Relaxed structures: YSe

Hydrostatic pressure was applied to YSe. The atoms and the lattice relaxed at each pressure.

YSe (Fm-3m), at 1.5 GPa, relaxed in r2SCAN (VASP):
{"group": "Fm-3m", "cell": {"a": 5.727}, "sites": [["Se", "4a", 0, 0, 0], ["Y", "4b", 0, 0, 0.5]]}

YSe (Fm-3m), at 1.5 GPa, relaxed in rSCAN (GPAW):
{"group": "Fm-3m", "cell": {"a": 5.717}, "sites": [["Se", "4a", 0, 0, 0], ["Y", "4b", 0, 0, 0.5]]}

YSe (Fm-3m), at 1.5 GPa, relaxed in LDA (CP2K):
{"group": "Fm-3m", "cell": {"a": 5.605}, "sites": [["Se", "4a", 0, 0, 0], ["Y", "4b", 0, 0, 0.5]]}

YSe (Fm-3m), at 3 GPa, relaxed in r2SCAN (VASP):
{"group": "Fm-3m", "cell": {"a": 5.696}, "sites": [["Se", "4a", 0, 0, 0], ["Y", "4b", 0, 0, 0.5]]}

YSe (Fm-3m), at 3 GPa, relaxed in rSCAN (GPAW):
{"group": "Fm-3m", "cell": {"a": 5.687}, "sites": [["Se", "4a", 0, 0, 0], ["Y", "4b", 0, 0, 0.5]]}

YSe (Fm-3m), at 3 GPa, relaxed in LDA (CP2K):
{"group": "Fm-3m", "cell": {"a": 5.578}, "sites": [["Se", "4a", 0, 0, 0], ["Y", "4b", 0, 0, 0.5]]}

YSe (Fm-3m), at 4.5 GPa, relaxed in r2SCAN (VASP):
{"group": "Fm-3m", "cell": {"a": 5.668}, "sites": [["Se", "4a", 0, 0, 0], ["Y", "4b", 0, 0, 0.5]]}

YSe (Fm-3m), at 4.5 GPa, relaxed in PBEsol (VASP):
{"group": "Fm-3m", "cell": {"a": 5.604}, "sites": [["Se", "4a", 0, 0, 0], ["Y", "4b", 0, 0, 0.5]]}

YSe (Fm-3m), at 4.5 GPa, relaxed in WC (GPAW):
{"group": "Fm-3m", "cell": {"a": 5.604}, "sites": [["Se", "4a", 0, 0, 0], ["Y", "4b", 0, 0, 0.5]]}

YSe (Fm-3m), at 4.5 GPa, relaxed in rSCAN (GPAW):
{"group": "Fm-3m", "cell": {"a": 5.658}, "sites": [["Se", "4a", 0, 0, 0], ["Y", "4b", 0, 0, 0.5]]}

YSe (Fm-3m), at 4.5 GPa, relaxed in LDA (CP2K):
{"group": "Fm-3m", "cell": {"a": 5.553}, "sites": [["Se", "4a", 0, 0, 0], ["Y", "4b", 0, 0, 0.5]]}
